Relaxed structures from a DFT study of interstitial N in SnO (P4/nmm)

They can include metastable forms and reference structures, such as a clean host or a free molecule. Learned potentials proposed many of the starting structures, and made any amorphous part.

A periodic cell (NO24Sn24, charge -3), relaxed in r2SCAN+rVV10:
49
Lattice="7.5891 -3.7946 4.7668 3.7946 7.5891 -4.7668 -3.7946 7.5891 4.7668" pbc="T T T"
Sn 2.83 2.879 -1.197
Sn 2.844 6.631 -1.191
Sn 6.682 6.741 -1.229
Sn 2.865 10.414 -1.193
O 4.796 6.674 -0.094
O 4.757 10.357 -0.062
O 0.951 2.866 -0.037
O 4.649 2.869 0.023
O 2.842 4.79 0.033
O 0.948 6.651 0.03
O 2.827 8.507 -0.04
O 0.972 10.42 0.026
O 2.856 12.291 -0.005
O 6.7 4.536 0.232
O 6.703 8.555 0.253
Sn 8.66 4.718 1.076
Sn 4.762 8.517 1.145
Sn 0.974 12.348 1.143
Sn 0.918 0.947 1.179
Sn 0.955 4.733 1.155
Sn 4.765 4.75 1.186
Sn 0.983 8.529 1.162
Sn 4.568 0.991 1.26
N 2.659 0.945 2.377
Sn 6.609 -0.883 3.53
Sn 6.652 10.396 3.51
Sn 2.843 2.755 3.555
Sn 6.637 2.861 3.612
Sn -0.927 6.638 3.577
Sn 6.676 6.615 3.624
Sn 2.778 6.577 3.707
Sn 2.824 10.449 3.658
O 6.475 -2.851 4.374
O -0.98 8.565 4.5
O 2.932 8.517 4.611
O 6.668 0.986 4.729
O -2.826 6.626 4.714
O 4.788 6.601 4.726
O 4.823 10.369 4.699
O 4.8 -0.876 4.82
O 4.786 2.864 4.824
O 6.684 4.761 4.798
O 6.667 8.495 4.758
O 0.83 6.663 4.889
O 2.813 4.924 5.07
Sn 4.718 8.529 5.848
Sn 4.809 0.965 5.997
Sn 0.893 4.727 6.016
Sn 4.749 4.759 5.959

A periodic cell (NO24Sn24, charge -1), relaxed in r2SCAN+rVV10:
49
Lattice="7.5891 -3.7946 4.7668 3.7946 7.5891 -4.7668 -3.7946 7.5891 4.7668" pbc="T T T"
Sn 2.861 2.893 -1.173
Sn 2.844 6.659 -1.17
Sn 2.821 10.473 -1.189
Sn 6.655 6.714 -0.789
O 2.864 1.03 -0.052
O 0.967 2.967 -0.088
O 4.757 2.959 -0.053
O 8.5 2.886 0.023
O 2.871 4.807 0.01
O 6.683 4.833 0.044
O 0.96 6.657 -0.035
O 4.752 6.685 0.039
O 2.827 8.555 -0.039
O 0.944 10.464 0.01
O 4.697 10.46 -0.017
O 6.621 8.6 0.133
Sn 0.956 4.745 1.116
Sn 0.941 8.563 1.131
Sn 4.727 4.703 1.175
Sn 8.635 4.747 1.162
Sn 4.656 8.636 1.198
Sn 0.994 12.423 1.175
Sn 4.555 0.745 1.332
Sn 1.196 0.754 1.334
N 2.864 -0.626 2.027
Sn 6.702 -0.938 3.607
Sn 2.807 2.887 3.639
Sn 6.645 2.869 3.567
Sn -0.95 6.685 3.591
Sn 2.851 6.673 3.574
Sn 6.653 6.69 3.632
Sn 2.808 10.422 3.626
Sn 6.605 10.486 3.597
O 2.931 8.535 4.647
O 6.543 -2.81 4.653
O 4.739 2.873 4.739
O -0.965 4.778 4.708
O 2.845 4.751 4.73
O -2.882 6.676 4.707
O 0.981 6.66 4.704
O 4.747 -0.836 4.839
O 6.639 1.007 4.758
O 6.652 4.756 4.758
O 4.758 6.625 4.753
O 6.605 8.578 4.758
Sn 0.864 4.84 5.935
Sn 4.728 4.772 5.889
Sn 4.704 8.557 5.884
Sn 4.819 1.057 5.975

A periodic cell (NO24Sn24, charge -2, atomic moments summing to 0.8 μB), relaxed in r2SCAN+rVV10:
49
Lattice="7.5891 -3.7946 4.7668 3.7946 7.5891 -4.7668 -3.7946 7.5891 4.7668" pbc="T T T"
Sn 2.838 2.889 -1.22
Sn 2.865 6.66 -1.215
Sn 6.682 6.722 -1.231
Sn 2.882 10.382 -1.199
O 4.798 6.684 -0.1
O 0.955 2.881 -0.032
O 2.85 4.823 -0.012
O 0.92 6.659 -0.045
O 2.832 8.501 -0.022
O 0.975 10.407 -0.01
O 2.881 12.257 -0.034
O 4.613 2.853 0.073
O 6.658 4.527 0.243
O 6.728 8.532 0.209
Sn 0.96 0.952 1.085
Sn 8.605 4.701 1.124
Sn 0.969 4.771 1.126
Sn 0.95 8.524 1.124
Sn 4.786 8.515 1.141
Sn 1.008 12.32 1.14
Sn 4.558 0.977 1.226
Sn 4.735 4.775 1.202
N 2.65 0.948 2.332
Sn 2.868 2.768 3.547
Sn 6.597 -0.903 3.578
Sn 6.579 2.841 3.609
Sn -0.92 6.622 3.558
Sn 6.661 6.638 3.613
Sn 6.669 10.397 3.551
Sn 2.787 6.626 3.714
Sn 2.798 10.438 3.688
O 6.596 -2.867 4.541
O -0.994 8.563 4.455
O 6.655 0.968 4.748
O 0.987 2.759 4.692
O 6.635 4.763 4.749
O -2.793 6.62 4.741
O 4.782 6.669 4.742
O 2.861 8.539 4.731
O 4.81 10.38 4.695
O 6.691 8.521 4.774
O 4.809 -0.939 4.855
O 4.776 2.856 4.87
O 0.818 6.668 4.889
O 2.821 4.944 5.027
Sn 4.747 8.551 5.883
Sn 4.796 0.942 6.013
Sn 0.914 4.706 5.986
Sn 4.745 4.775 5.953

A periodic cell (NO24Sn24, charge -1), relaxed in r2SCAN+rVV10:
49
Lattice="7.5891 -3.7946 4.7668 3.7946 7.5891 -4.7668 -3.7946 7.5891 4.7668" pbc="T T T"
Sn 2.941 2.8 -1.179
Sn 6.677 6.627 -1.175
Sn 2.864 6.573 -1.126
Sn 2.93 10.428 -0.817
O 1.062 2.807 -0.075
O 2.972 4.692 -0.085
O 4.835 2.807 0.016
O 6.67 4.751 -0.01
O 4.767 6.639 0.009
O 1.007 6.675 -0.029
O 1.021 10.424 0.006
O 0.981 14.142 -0.04
O 2.924 8.555 0.06
O 2.923 12.295 0.103
Sn 4.787 0.913 1.121
Sn 4.779 4.719 1.125
Sn 8.656 4.807 1.181
Sn 0.982 8.453 1.181
Sn 4.892 8.47 1.188
Sn 0.945 12.373 1.188
Sn 0.796 1.134 1.293
Sn 0.867 4.517 1.295
N -0.742 2.898 1.99
Sn 6.718 -0.978 3.56
Sn 2.973 2.778 3.626
Sn 6.725 2.827 3.587
Sn -0.927 6.642 3.648
Sn 2.906 6.593 3.586
Sn 6.683 6.607 3.604
Sn 2.925 10.437 3.643
Sn 6.704 10.398 3.598
O 6.695 -2.888 4.706
O 4.802 -0.976 4.675
O 2.889 0.904 4.739
O 6.74 0.941 4.699
O 4.841 2.835 4.732
O -0.815 8.499 4.705
O 2.906 8.499 4.745
O 1.034 2.839 4.835
O 2.928 4.696 4.762
O 6.711 4.747 4.766
O 1.028 6.576 4.765
O 4.795 6.595 4.755
O 6.668 8.483 4.758
O 4.803 10.412 4.778
Sn 4.821 4.682 5.9
Sn 4.782 8.515 5.902
Sn 4.988 0.752 5.997
Sn 1.088 4.759 5.967

A periodic cell (NO24Sn24, charge -1), relaxed in r2SCAN+rVV10:
49
Lattice="7.5891 -3.7946 4.7668 3.7946 7.5891 -4.7668 -3.7946 7.5891 4.7668" pbc="T T T"
Sn 2.855 2.844 -1.233
Sn 2.871 6.653 -1.209
Sn 2.829 10.424 -1.187
Sn 6.599 6.607 -1.146
O 4.779 2.838 -0.103
O 0.939 2.851 -0.108
O 6.677 4.724 -0.086
O 2.868 4.762 -0.099
O 0.973 6.66 -0.064
O 0.932 10.418 -0.05
O 4.737 6.681 -0.032
O 8.494 6.668 -0.01
O 2.849 8.562 -0.022
O 2.821 12.289 -0.029
O 0.957 14.205 -0.014
O 6.646 8.566 0.053
Sn 8.521 4.744 1.106
Sn 0.95 8.512 1.103
Sn 0.925 12.342 1.114
Sn 1.102 1.121 1.233
Sn 1.096 4.62 1.182
Sn 4.604 4.571 1.23
Sn 4.704 8.48 1.169
Sn 4.568 1.135 1.255
N 2.912 2.824 1.954
Sn 6.611 -0.958 3.573
Sn 6.693 2.804 3.589
Sn -0.966 6.627 3.583
Sn 6.627 6.633 3.561
Sn 2.792 6.67 3.618
Sn 2.871 10.427 3.558
Sn 6.675 10.482 3.632
Sn 2.856 2.848 3.921
O 6.591 -2.811 4.734
O 6.622 0.93 4.716
O 6.644 4.729 4.728
O 0.914 6.585 4.709
O 4.738 6.615 4.74
O -0.95 8.519 4.679
O 2.891 8.537 4.68
O 6.626 8.525 4.735
O 0.955 2.846 4.764
O 4.755 2.857 4.799
O 2.853 4.725 4.82
O 4.76 10.427 4.754
Sn 4.827 0.909 5.937
Sn 0.883 4.806 5.925
Sn 4.807 4.788 5.936
Sn 4.711 8.537 5.867

A periodic cell (NO50Sn50, charge -1), relaxed in r2SCAN+rVV10:
101
Lattice="0 -11.3837 4.7668 -7.5891 3.7946 9.5336 -11.3837 3.7946 -4.7668" pbc="T T T"
Sn -12.342 -0.961 -1.15
Sn -12.334 2.84 -1.151
Sn -8.528 -0.961 -1.149
Sn -8.531 2.861 -0.765
O -10.421 -4.664 -0.058
O -12.345 -2.821 0.03
O -8.535 -2.809 -0.003
O -4.736 -2.841 0.041
O -2.856 -0.971 0.01
O -10.428 -0.941 0.005
O -6.632 -0.946 0.016
O -12.332 0.955 0.02
O -4.729 0.954 0.006
O -14.229 2.837 -0.023
O -8.526 0.965 0.061
O -10.432 2.848 0.081
Sn -10.428 -2.895 1.137
Sn -6.642 -2.906 1.143
Sn -2.787 0.954 1.123
Sn -14.247 4.736 1.15
Sn -2.829 -2.843 1.166
Sn -10.495 0.881 1.207
Sn -6.56 0.881 1.207
Sn -14.248 0.95 1.158
Sn -10.21 -6.881 1.363
Sn -6.862 -6.874 1.357
N -8.534 -8.258 2.047
Sn -0.891 -8.566 3.621
Sn -4.718 -8.531 3.621
Sn -8.545 -4.759 3.63
Sn -12.338 -4.743 3.599
Sn -4.748 -4.732 3.591
Sn -4.755 -0.96 3.61
Sn -12.347 -0.938 3.633
Sn -8.547 -0.933 3.6
Sn -16.141 2.828 3.595
Sn -12.355 2.866 3.629
Sn -8.544 2.853 3.639
O -1.039 -10.441 4.67
O -8.55 -2.853 4.72
O -14.251 2.838 4.746
O -16.135 4.719 4.712
O -18.049 6.635 4.735
O -2.859 -8.501 4.77
O -12.341 -6.65 4.777
O -4.749 -6.624 4.766
O -14.24 -4.75 4.774
O -10.44 -4.754 4.779
O -6.652 -4.742 4.779
O -2.857 -4.724 4.775
O -12.335 -2.838 4.773
O -4.766 -2.834 4.786
O -14.236 -0.941 4.785
O -10.435 -0.939 4.762
O -6.662 -0.946 4.763
O -16.14 0.948 4.783
O -4.747 0.936 4.756
O -12.341 0.957 4.778
O -8.54 0.963 4.776
O -10.442 2.848 4.768
O -6.632 2.842 4.769
O -12.341 4.739 4.771
O -6.632 -8.527 4.853
O -8.536 -6.635 4.909
Sn -2.838 -6.63 5.921
Sn -14.232 -2.846 5.929
Sn -10.44 -2.829 5.913
Sn -6.664 -2.831 5.917
Sn -6.646 0.949 5.921
Sn -14.24 0.971 5.933
Sn -10.445 0.955 5.936
Sn -17.981 4.771 5.937
Sn -14.291 4.773 5.941
Sn -10.506 -6.579 6
Sn -6.568 -6.573 5.993
Sn -4.741 -8.535 8.386
Sn -16.132 -4.738 8.379
Sn -12.329 -4.725 8.377
Sn -8.547 -4.749 8.409
Sn -4.751 -4.73 8.412
Sn -12.38 -0.977 8.406
Sn -16.13 -0.944 8.378
Sn -8.557 -0.921 8.397
Sn -12.322 2.817 8.39
Sn -8.545 2.866 8.372
O -12.243 -2.863 9.44
O -4.747 -6.636 9.54
O -14.206 -4.754 9.501
O -10.424 -4.781 9.545
O -16.13 -2.806 9.504
O -8.564 -2.846 9.528
O -6.645 -0.955 9.512
O -14.248 -0.88 9.475
O -8.534 0.96 9.54
O -8.534 -6.658 9.558
O -6.654 -4.74 9.557
O -10.43 -0.915 9.56
Sn -10.465 -6.644 10.7
Sn -6.643 -6.64 10.706
Sn -10.483 -2.84 10.667
Sn -6.668 -2.822 10.691

A periodic cell (NO50Sn50, charge -1), relaxed in r2SCAN+rVV10:
101
Lattice="0 -11.3837 4.7668 -7.5891 3.7946 9.5336 -11.3837 3.7946 -4.7668" pbc="T T T"
Sn -12.331 -0.933 -1.169
Sn -8.533 2.823 -1.155
Sn -8.567 -0.99 -1.119
Sn -12.348 2.854 -1.127
O -10.47 -0.878 -0.069
O -10.396 -4.729 -0.013
O -12.335 -2.822 -0.035
O -8.491 -2.845 -0.009
O -4.743 -2.835 0.024
O -6.62 -0.93 0.033
O -2.85 -0.932 0.033
O -8.523 0.943 0.045
O -12.364 0.989 -0.004
O -4.758 0.981 -0.004
O -10.433 2.837 0.008
O -14.247 2.869 0.037
Sn -10.438 0.896 1.139
Sn -6.706 -6.639 1.162
Sn -6.679 -2.827 1.166
Sn -2.873 -2.812 1.184
Sn -14.222 0.916 1.168
Sn -6.627 0.951 1.167
Sn -2.822 1.021 1.191
Sn -14.3 4.691 1.242
Sn -10.623 -2.999 1.322
Sn -10.725 -6.351 1.415
N -12.107 -4.72 2.057
Sn -4.768 -8.524 3.611
Sn -0.941 -8.538 3.609
Sn -4.704 -4.767 3.638
Sn -8.532 -4.735 3.649
Sn -4.745 -0.959 3.63
Sn -12.335 -0.946 3.636
Sn -8.537 -0.948 3.62
Sn -8.548 2.84 3.639
Sn -12.331 2.851 3.629
Sn -16.136 2.865 3.655
Sn -12.313 -4.736 4.021
O -2.864 -8.525 4.716
O -18.044 6.516 4.673
O -0.959 -10.45 4.762
O -6.655 -8.528 4.794
O -8.534 -6.633 4.781
O -4.762 -6.641 4.778
O -14.222 -4.744 4.826
O -6.653 -4.724 4.771
O -2.827 -4.737 4.786
O -8.542 -2.833 4.817
O -4.734 -2.849 4.799
O -10.45 -0.951 4.793
O -14.235 -0.948 4.793
O -6.637 -0.949 4.797
O -12.327 0.942 4.764
O -8.55 0.946 4.799
O -16.131 0.96 4.801
O -4.755 0.971 4.802
O -14.211 2.836 4.772
O -10.438 2.847 4.797
O -6.657 2.846 4.781
O -16.106 4.71 4.831
O -12.323 4.738 4.792
O -12.315 -6.636 4.883
O -10.422 -4.738 4.915
O -12.333 -2.843 4.875
Sn -6.616 -6.64 5.925
Sn -6.619 -2.844 5.946
Sn -14.228 0.968 5.948
Sn -18.039 4.791 5.919
Sn -10.354 -6.716 5.999
Sn -2.749 -6.741 5.98
Sn -14.299 -2.783 6.002
Sn -10.375 -2.775 6.021
Sn -6.659 0.946 5.955
Sn -10.446 0.961 5.952
Sn -14.234 4.734 5.965
Sn -4.766 -8.54 8.398
Sn -16.167 -4.709 8.424
Sn -12.367 -4.741 8.431
Sn -8.546 -4.731 8.414
Sn -4.756 -4.728 8.4
Sn -16.115 -0.944 8.409
Sn -12.348 -0.943 8.431
Sn -8.568 -0.94 8.427
Sn -8.53 2.84 8.4
Sn -12.32 2.869 8.414
O -10.443 -4.738 9.547
O -16.028 -2.836 9.455
O -6.658 -0.934 9.546
O -8.544 -6.636 9.553
O -4.754 -6.646 9.564
O -14.228 -4.78 9.591
O -6.646 -4.738 9.563
O -12.36 -2.862 9.572
O -8.547 -2.841 9.572
O -10.468 -0.968 9.584
O -14.207 -0.923 9.575
O -8.603 0.927 9.562
Sn -10.445 -6.633 10.714
Sn -6.658 -6.637 10.717
Sn -10.463 -2.85 10.722
Sn -6.648 -2.822 10.722

A periodic cell (NO50Sn50, charge -1), relaxed in r2SCAN+rVV10:
101
Lattice="0 -11.3837 4.7668 -7.5891 3.7946 9.5336 -11.3837 3.7946 -4.7668" pbc="T T T"
Sn -12.288 -0.975 -1.09
Sn -8.53 -0.934 -1.129
Sn -12.328 2.838 -1.111
Sn -8.536 2.862 -1.095
O -10.463 -4.731 -0.024
O -4.719 -2.858 0.045
O -12.355 -2.85 0.041
O -8.543 -2.821 -0.016
O -10.404 -0.926 0.038
O -6.671 -0.91 0.024
O -8.541 0.989 0.029
O -2.848 -0.939 0.073
O -12.324 0.949 0.073
O -4.746 0.946 0.076
O -14.231 2.849 0.053
O -10.433 2.863 0.067
Sn -2.876 -2.832 1.208
Sn -10.42 0.918 1.193
Sn -6.641 0.914 1.191
Sn -14.217 0.956 1.202
Sn -2.826 0.955 1.203
Sn -14.245 4.744 1.205
Sn -10.299 -6.482 1.293
Sn -6.812 -6.459 1.323
Sn -10.316 -2.96 1.264
Sn -6.807 -2.991 1.309
N -8.487 -4.769 2.025
Sn -4.743 -8.547 3.663
Sn -0.977 -8.534 3.657
Sn -12.338 -4.742 3.662
Sn -4.74 -4.732 3.666
Sn -12.336 -0.935 3.657
Sn -8.537 -0.947 3.656
Sn -4.746 -0.943 3.65
Sn -16.136 2.867 3.698
Sn -12.349 2.87 3.686
Sn -8.547 2.868 3.655
Sn -8.536 -4.742 3.998
O -0.985 -10.4 4.804
O -6.638 -8.523 4.828
O -2.872 -8.522 4.839
O -12.336 -6.626 4.827
O -4.748 -6.618 4.823
O -14.232 -4.738 4.803
O -2.856 -4.721 4.802
O -12.337 -2.842 4.824
O -4.756 -2.837 4.835
O -14.238 -0.94 4.811
O -10.428 -0.948 4.819
O -6.656 -0.948 4.824
O -16.132 0.962 4.828
O -12.331 0.96 4.828
O -8.542 0.957 4.78
O -4.758 0.957 4.827
O -14.231 2.858 4.832
O -10.435 2.858 4.809
O -6.654 2.857 4.815
O -16.139 4.734 4.84
O -12.335 4.753 4.838
O -18.009 6.633 4.806
O -8.535 -6.625 4.905
O -10.433 -4.737 4.867
O -6.646 -4.735 4.894
O -8.537 -2.85 4.883
Sn -10.497 -6.682 6.03
Sn -6.579 -6.69 6.028
Sn -2.817 -6.627 5.956
Sn -14.246 -2.837 5.969
Sn -10.492 -2.789 6.023
Sn -6.594 -2.785 6.033
Sn -14.231 0.962 5.984
Sn -10.432 0.973 5.974
Sn -6.659 0.968 5.973
Sn -18.039 4.798 5.983
Sn -14.235 4.799 5.978
Sn -4.75 -8.537 8.432
Sn -16.135 -4.747 8.43
Sn -4.75 -4.726 8.435
Sn -16.13 -0.94 8.396
Sn -12.322 -0.929 8.434
Sn -12.379 -4.686 8.47
Sn -8.564 -4.724 8.46
Sn -8.541 -0.925 8.462
Sn -12.364 2.81 8.465
Sn -8.512 2.897 8.467
O -16.132 -2.859 9.523
O -14.208 -0.936 9.516
O -8.542 -6.625 9.593
O -4.75 -6.633 9.577
O -14.256 -4.763 9.555
O -10.445 -4.739 9.61
O -6.644 -4.731 9.58
O -12.302 -2.807 9.561
O -8.549 -2.844 9.605
O -10.415 -0.932 9.598
O -6.654 -0.939 9.609
O -8.544 0.966 9.602
Sn -6.65 -6.627 10.742
Sn -10.482 -2.828 10.747
Sn -10.448 -6.632 10.759
Sn -6.654 -2.833 10.754

A periodic cell (NO24Sn24, charge -1), relaxed in HSE06:
49
Lattice="7.5891 -3.7946 4.7668 3.7946 7.5891 -4.7668 -3.7946 7.5891 4.7668" pbc="T T T"
Sn 2.86 2.893 -1.156
Sn 2.833 6.654 -1.154
Sn 2.821 10.464 -1.186
Sn 6.664 6.724 -0.748
O 0.963 3.012 -0.119
O 4.769 2.997 -0.09
O 2.86 1.033 -0.019
O 8.505 2.887 0.03
O 2.873 4.817 0.014
O 6.701 4.844 0.039
O 0.958 6.661 -0.039
O 4.761 6.69 0.034
O 2.827 8.55 -0.04
O 0.944 10.457 -0.001
O 4.698 10.45 -0.025
O 6.62 8.612 0.141
Sn 0.951 4.748 1.094
Sn 8.64 4.748 1.145
Sn 0.938 8.561 1.113
Sn 0.974 12.393 1.147
Sn 4.73 4.699 1.15
Sn 4.652 8.636 1.185
Sn 1.223 0.697 1.37
Sn 4.528 0.705 1.366
N 2.871 -0.597 2.062
Sn 6.712 -0.928 3.611
Sn 2.81 2.894 3.645
Sn 6.644 2.869 3.581
Sn -0.948 6.683 3.606
Sn 2.857 6.674 3.584
Sn 6.643 6.682 3.638
Sn 2.816 10.413 3.626
Sn 6.6 10.494 3.611
O 6.505 -2.796 4.619
O 2.972 8.534 4.615
O 4.732 2.88 4.735
O 2.842 4.743 4.733
O -0.965 4.773 4.709
O -2.882 6.667 4.719
O 0.98 6.655 4.723
O 6.601 8.569 4.75
O 6.628 1.021 4.762
O 6.651 4.753 4.76
O 4.757 6.609 4.753
O 4.745 -0.816 4.853
Sn 0.866 4.819 5.922
Sn 4.728 4.77 5.878
Sn 4.704 8.557 5.866
Sn 4.821 1.071 5.961

A periodic cell (NO24Sn24, charge -3), relaxed in HSE06:
49
Lattice="7.5891 -3.7946 4.7668 3.7946 7.5891 -4.7668 -3.7946 7.5891 4.7668" pbc="T T T"
Sn 2.825 2.877 -1.182
Sn 2.828 6.635 -1.173
Sn 6.675 6.751 -1.225
Sn 2.852 10.411 -1.176
O 4.791 6.681 -0.103
O 4.753 10.347 -0.075
O 0.952 2.876 -0.028
O 4.642 2.877 0.022
O 2.836 4.801 0.036
O 0.94 6.654 0.031
O 2.817 8.507 -0.04
O 0.972 10.418 0.026
O 2.856 12.286 -0.005
O 6.705 8.555 0.241
O 6.701 4.503 0.252
Sn 0.957 4.744 1.143
Sn 8.654 4.718 1.063
Sn 0.973 8.529 1.146
Sn 4.768 8.518 1.127
Sn 0.98 12.335 1.134
Sn 0.907 0.954 1.178
Sn 4.549 0.994 1.249
Sn 4.77 4.751 1.168
N 2.646 0.941 2.371
Sn 6.614 -0.888 3.549
Sn 6.658 10.394 3.534
Sn 2.84 2.736 3.553
Sn 6.637 2.851 3.626
Sn 6.682 6.615 3.635
Sn -0.935 6.655 3.598
Sn 2.788 6.594 3.716
Sn 2.833 10.44 3.678
O 6.437 -2.854 4.357
O -0.983 8.573 4.51
O 2.969 8.515 4.607
O 6.676 0.988 4.734
O -2.821 6.622 4.732
O 4.803 6.596 4.723
O 4.836 10.358 4.703
O 4.812 -0.87 4.824
O 4.8 2.859 4.825
O 6.686 4.76 4.785
O 6.681 8.485 4.765
O 0.822 6.67 4.889
O 2.814 4.957 5.07
Sn 4.734 8.522 5.836
Sn 4.749 4.753 5.936
Sn 4.805 0.963 5.984
Sn 0.899 4.736 5.99

A periodic cell (NO24Sn24, charge -2, net moment 1 μB), relaxed in HSE06:
49
Lattice="7.5891 -3.7946 4.7668 3.7946 7.5891 -4.7668 -3.7946 7.5891 4.7668" pbc="T T T"
Sn 2.85 2.901 -1.219
Sn 2.852 6.672 -1.17
Sn 6.623 6.759 -1.233
Sn 2.883 10.376 -1.165
O 4.803 6.691 -0.079
O 0.96 2.871 -0.044
O 2.837 4.835 -0.006
O 0.922 6.668 0.002
O 2.835 8.511 0.027
O 0.981 10.416 0.007
O 2.89 12.242 -0.031
O 4.575 2.837 0.076
O 6.765 8.523 0.163
O 6.648 4.483 0.27
Sn 0.924 0.944 0.937
Sn 8.606 4.703 1.13
Sn 0.973 4.764 1.123
Sn 0.949 8.537 1.139
Sn 4.804 8.517 1.135
Sn 1.012 12.32 1.115
Sn 4.736 4.738 1.2
Sn 4.472 0.973 1.26
N 2.426 0.932 2.342
Sn 2.822 2.709 3.536
Sn -0.901 6.612 3.548
Sn 6.659 10.368 3.539
Sn 6.574 -0.888 3.579
Sn 6.595 2.859 3.643
Sn 6.677 6.631 3.623
Sn 2.81 6.657 3.722
Sn 2.815 10.428 3.71
O -1.047 8.558 4.439
O 6.66 -2.886 4.532
O 6.677 0.967 4.743
O 1.008 2.751 4.702
O -2.78 6.612 4.71
O 4.81 6.667 4.723
O 2.921 8.547 4.724
O 4.84 10.397 4.683
O 6.658 4.782 4.759
O 6.712 8.523 4.757
O 4.863 -0.959 4.89
O 4.825 2.864 4.902
O 0.787 6.686 4.887
O 2.82 4.989 5.017
Sn 4.749 4.775 5.932
Sn 4.757 8.551 5.862
Sn 4.823 0.943 5.997
Sn 0.93 4.746 5.972

A periodic cell (NO24Sn24, charge -1), relaxed in DD-RSH-CAM:
49
Lattice="7.5891 -3.7946 4.7668 3.7946 7.5891 -4.7668 -3.7946 7.5891 4.7668" pbc="T T T"
Sn 2.817 10.462 -1.173
Sn 2.864 2.89 -1.136
Sn 2.835 6.649 -1.142
Sn 6.668 6.731 -0.73
O 0.963 3.045 -0.137
O 4.776 3.023 -0.107
O 2.858 1.034 0
O 8.51 2.887 0.033
O 2.872 4.827 0.015
O 6.712 4.86 0.043
O 0.958 6.663 -0.048
O 4.77 6.695 0.031
O 2.824 8.547 -0.045
O 0.936 10.452 -0.004
O 4.697 10.45 -0.03
O 6.621 8.614 0.144
Sn 4.729 4.703 1.124
Sn 8.642 4.75 1.12
Sn 0.95 4.758 1.075
Sn 0.939 8.557 1.095
Sn 0.959 12.371 1.129
Sn 4.65 8.637 1.161
Sn 1.239 0.664 1.381
Sn 4.509 0.674 1.377
N 2.872 -0.59 2.087
Sn 6.715 -0.92 3.624
Sn 6.643 2.873 3.588
Sn -0.952 6.676 3.64
Sn 2.856 6.676 3.604
Sn 6.632 6.673 3.647
Sn 2.822 10.412 3.642
Sn 6.599 10.496 3.632
Sn 2.814 2.894 3.667
O 6.487 -2.787 4.597
O 2.995 8.535 4.599
O 4.733 2.884 4.731
O 2.841 4.738 4.733
O -0.97 4.765 4.713
O -2.886 6.656 4.735
O 0.98 6.65 4.734
O 6.597 8.557 4.749
O 6.626 1.036 4.76
O 6.649 4.749 4.763
O 4.757 6.599 4.751
O 4.741 -0.798 4.855
Sn 4.705 8.558 5.847
Sn 4.828 1.079 5.942
Sn 0.871 4.802 5.895
Sn 4.726 4.768 5.863

A periodic cell (NO24Sn24, charge -3), relaxed in DD-RSH-CAM:
49
Lattice="7.5891 -3.7946 4.7668 3.7946 7.5891 -4.7668 -3.7946 7.5891 4.7668" pbc="T T T"
Sn 2.821 2.874 -1.176
Sn 2.833 6.639 -1.155
Sn 6.673 6.767 -1.195
Sn 2.851 10.407 -1.152
O 4.795 6.69 -0.093
O 4.753 10.338 -0.071
O 0.958 2.875 -0.031
O 4.633 2.866 0.013
O 2.837 4.804 0.023
O 0.942 6.653 0.027
O 2.808 8.506 -0.03
O 0.968 10.415 0.026
O 2.851 12.277 -0.005
O 6.706 8.562 0.234
O 6.7 4.476 0.252
Sn 8.65 4.719 1.049
Sn 0.964 4.743 1.122
Sn 4.768 4.734 1.148
Sn 0.965 8.526 1.13
Sn 4.764 8.521 1.117
Sn 0.977 12.336 1.111
Sn 0.917 0.953 1.155
Sn 4.522 0.983 1.223
N 2.64 0.943 2.377
Sn 6.608 -0.883 3.572
Sn 2.835 2.728 3.579
Sn 6.636 2.847 3.643
Sn -0.948 6.646 3.606
Sn 6.682 6.617 3.645
Sn 6.649 10.404 3.55
Sn 2.801 6.603 3.724
Sn 2.845 10.421 3.693
O 6.421 -2.846 4.36
O -0.995 8.567 4.516
O 2.992 8.509 4.619
O 6.685 0.99 4.742
O -2.824 6.622 4.727
O 4.818 6.601 4.724
O 4.844 10.351 4.713
O 4.815 -0.858 4.831
O 4.81 2.862 4.834
O 6.689 4.76 4.774
O 6.685 8.486 4.759
O 0.81 6.669 4.869
O 2.817 4.986 5.073
Sn 4.751 8.521 5.833
Sn 4.753 4.762 5.919
Sn 4.812 0.968 5.971
Sn 0.899 4.751 5.965

A periodic cell (NO24Sn24, charge -2, net moment 1 μB), relaxed in DD-RSH-CAM:
49
Lattice="7.5891 -3.7946 4.7668 3.7946 7.5891 -4.7668 -3.7946 7.5891 4.7668" pbc="T T T"
Sn 2.849 2.894 -1.196
Sn 2.849 6.671 -1.156
Sn 6.606 6.774 -1.226
Sn 2.875 10.379 -1.144
O 4.795 6.697 -0.086
O 0.967 2.877 -0.039
O 2.843 4.831 -0.012
O 0.927 6.666 0.006
O 2.829 8.513 0.027
O 0.973 10.413 0.011
O 2.882 12.249 -0.03
O 4.574 2.831 0.081
O 6.761 8.523 0.152
O 6.642 4.472 0.26
Sn 0.923 0.946 0.927
Sn 8.592 4.704 1.107
Sn 0.979 4.765 1.105
Sn 0.952 8.534 1.134
Sn 4.795 8.514 1.113
Sn 1.003 12.318 1.099
Sn 4.456 0.974 1.244
Sn 4.741 4.728 1.18
N 2.418 0.932 2.333
Sn 2.811 2.69 3.549
Sn 6.584 -0.893 3.607
Sn -0.91 6.62 3.576
Sn 6.678 6.624 3.635
Sn 6.665 10.376 3.553
Sn 6.6 2.86 3.665
Sn 2.822 6.665 3.739
Sn 2.82 10.421 3.723
O 6.664 -2.885 4.543
O -1.04 8.56 4.462
O 6.682 0.965 4.748
O 0.999 2.747 4.697
O -2.787 6.607 4.717
O 4.821 6.664 4.727
O 2.941 8.548 4.727
O 6.709 8.523 4.743
O 4.846 10.399 4.681
O 6.667 4.778 4.763
O 4.87 -0.96 4.887
O 4.841 2.864 4.903
O 0.785 6.692 4.885
O 2.826 5 5.013
Sn 4.767 8.552 5.846
Sn 0.935 4.763 5.944
Sn 4.748 4.772 5.915
Sn 4.818 0.943 5.969
